Relaxed structures: SrMg2Ti2O7

A uniaxial stress strained SrMg2Ti2O7 along [100]. Positive strain is tensile. Indices refer to the conventional cell of the ordered crystal (Imm2). On the tetragonal axes of the simpler crystal in which Ti and Sr aren't told apart, [100] is of the type <100>. The atoms and the rest of the lattice relaxed, so that the only stress is the imposed one.

SrMg2Ti2O7 (Imm2), -1% uniaxial strain along [100], relaxed in r2SCAN:
{"group": "Imm2", "cell": {"a": 3.92, "b": 16.56, "c": 4.092}, "sites": [["Mg", "4d", 0, 0.2519, 0.4512], ["O", "2b", 0, 0.5, 0.9318], ["O", "4d", 0, 0.1179, 0.4452], ["O", "4d", 0, 0.2673, 0.9476], ["O", "4d", 0, 0.3837, 0.4346], ["Sr", "2a", 0, 0, 0.9898], ["Ti", "4d", 0, 0.3861, 0.9913]]}

SrMg2Ti2O7 (Imm2), -1% uniaxial strain along [100], relaxed in PBEsol:
{"group": "Imm2", "cell": {"a": 3.911, "b": 16.524, "c": 4.089}, "sites": [["Mg", "4d", 0, 0.2523, 0.4511], ["O", "2b", 0, 0.5, 0.9273], ["O", "4d", 0, 0.1172, 0.4448], ["O", "4d", 0, 0.2676, 0.9473], ["O", "4d", 0, 0.3846, 0.4351], ["Sr", "2a", 0, 0, 0.9942], ["Ti", "4d", 0, 0.3865, 0.9919]]}

SrMg2Ti2O7 (Imm2), -2% uniaxial strain along [100], relaxed in r2SCAN:
{"group": "Imm2", "cell": {"a": 3.88, "b": 16.614, "c": 4.116}, "sites": [["Mg", "4d", 0, 0.254, 0.4526], ["O", "2b", 0, 0.5, 0.9326], ["O", "4d", 0, 0.118, 0.4423], ["O", "4d", 0, 0.2677, 0.9485], ["O", "4d", 0, 0.3841, 0.433], ["Sr", "2a", 0, 0, 0.9914], ["Ti", "4d", 0, 0.3862, 0.9923]]}

SrMg2Ti2O7 (Imm2), -2% uniaxial strain along [100], relaxed in PBEsol:
{"group": "Imm2", "cell": {"a": 3.872, "b": 16.583, "c": 4.114}, "sites": [["Mg", "4d", 0, 0.2547, 0.4527], ["O", "2b", 0, 0.5, 0.928], ["O", "4d", 0, 0.1173, 0.4416], ["O", "4d", 0, 0.2679, 0.9484], ["O", "4d", 0, 0.3851, 0.4334], ["Sr", "2a", 0, 0, 0.9961], ["Ti", "4d", 0, 0.3867, 0.9928]]}

SrMg2Ti2O7 (Imm2), -3% uniaxial strain along [100], relaxed in r2SCAN:
{"group": "Imm2", "cell": {"a": 3.841, "b": 16.69, "c": 4.139}, "sites": [["Mg", "4d", 0, 0.2566, 0.5456], ["O", "2b", 0, 0.5, 0.0663], ["O", "4d", 0, 0.1179, 0.5614], ["O", "4d", 0, 0.2682, 0.0502], ["O", "4d", 0, 0.3846, 0.5685], ["Sr", "2a", 0, 0, 0.0069], ["Ti", "4d", 0, 0.3865, 0.0069]]}

SrMg2Ti2O7 (Imm2), -3% uniaxial strain along [100], relaxed in PBEsol:
{"group": "Imm2", "cell": {"a": 3.832, "b": 16.672, "c": 4.138}, "sites": [["Mg", "4d", 0, 0.2576, 0.4549], ["O", "2b", 0, 0.5, 0.9291], ["O", "4d", 0, 0.1171, 0.4375], ["O", "4d", 0, 0.2686, 0.9499], ["O", "4d", 0, 0.3857, 0.4317], ["Sr", "2a", 0, 0, 0.9977], ["Ti", "4d", 0, 0.3871, 0.9934]]}

SrMg2Ti2O7 (Imm2), -3% uniaxial strain along [100], other dimensions held, relaxed in r2SCAN:
{"group": "Imm2", "cell": {"a": 3.841, "b": 16.519, "c": 4.071}, "sites": [["Mg", "4d", 0, 0.2549, 0.4536], ["O", "2b", 0, 0.5, 0.9356], ["O", "4d", 0, 0.1182, 0.4414], ["O", "4d", 0, 0.267, 0.9501], ["O", "4d", 0, 0.3841, 0.437], ["Sr", "2a", 0, 0, 0.9848], ["Ti", "4d", 0, 0.386, 0.9885]]}

SrMg2Ti2O7 (Imm2), -3% uniaxial strain along [100], other dimensions held, relaxed in PBEsol:
{"group": "Imm2", "cell": {"a": 3.832, "b": 16.482, "c": 4.067}, "sites": [["Mg", "4d", 0, 0.2556, 0.4537], ["O", "2b", 0, 0.5, 0.9315], ["O", "4d", 0, 0.1176, 0.4406], ["O", "4d", 0, 0.2672, 0.95], ["O", "4d", 0, 0.3851, 0.4375], ["Sr", "2a", 0, 0, 0.9883], ["Ti", "4d", 0, 0.3864, 0.989]]}
